Fe5Co8C4 (Cmmm)

The starting structure is that of Rh8Zn5B4 (Cmmm), with Rh replaced by Co, Zn replaced by Fe, and B replaced by C.

VASP relaxed the atoms and the lattice in PBE, with PBE PAW potentials (C, Fe_pv, Co), a 520 eV cutoff, Gaussian smearing of 0.1 eV and 4×4×10 k-points along the computed cell's own vectors. The spins are collinear and spin–orbit coupling is left out, so no moment has an orbital part. An atom's moment is the part within a sphere round it, so the atoms' moments needn't add up to the cell's. In a test, such moments on V to Ni lay typically 0.2 to 0.4 μB from measured ordered moments.

Computing times, on virtual CPUs of a shared server
Method | k-points | Work | Runs | Total CPU time
PBE (VASP) | 4×4×10 | 1 cell of 17 atoms, relaxed | 5 | 4.1 h
A total includes any relaxation, mostly from another method's geometry, and further runs for band edges, spin states, other properties or references, whose cells and meshes can differ.

The PBE formation energy is against the pure elements, each relaxed by the same method, and has no fitted corrections. In a test on known compounds, such values lay typically 0.05 eV per atom from measured enthalpies, and over 0.18 in one case of ten.

The crystal is orthorhombic, Cmmm (No. 65), with a = 7.797 Å, b = 16.227 Å, c = 2.612 Å. These and the sites are of the conventional cell, and the computed one has 17 atoms.

Element | Site | Position | Spin moment in PBE (μB)
C | 8q | 0.3123, 0.1595, 1/2 | −0.01
Fe | 4j | 0, 0.2060, 1/2 | 2.86
Fe | 4h | 0.3448, 0, 1/2 | 2.80
Fe | 2d | 0, 0, 1/2 | 2.81
Co | 4i | 0, 0.3695, 0 | 0.81
Co | 8p | 0.1744, 0.1037, 0 | 0.99
Co | 4e | 1/4, 1/4, 0 | 0.86

Net spin moment of the 17-atom cell: PBE gives 21.29 μB
Formation energy: PBE gives 0.213 eV/atom
Volume: PBE gives 9.72 Å³ per atom

In PBE the state given has parallel spins, and no gap or one of under 0.1 eV. Its spins started with sizes of 3 μB on Fe and 2.5 μB on Co. The crystal was first relaxed from a start with parallel spins, and two other patterns of signs were then tried at that geometry. Both ended with much the same moments as the first. An order that wasn't tried may lie lower. The relaxation kept the symmetry of the atoms and their starting spins. Any distortions of under 0.02 Å were then averaged out.

As the formation energy is positive, the crystal is unstable against its elements in this method.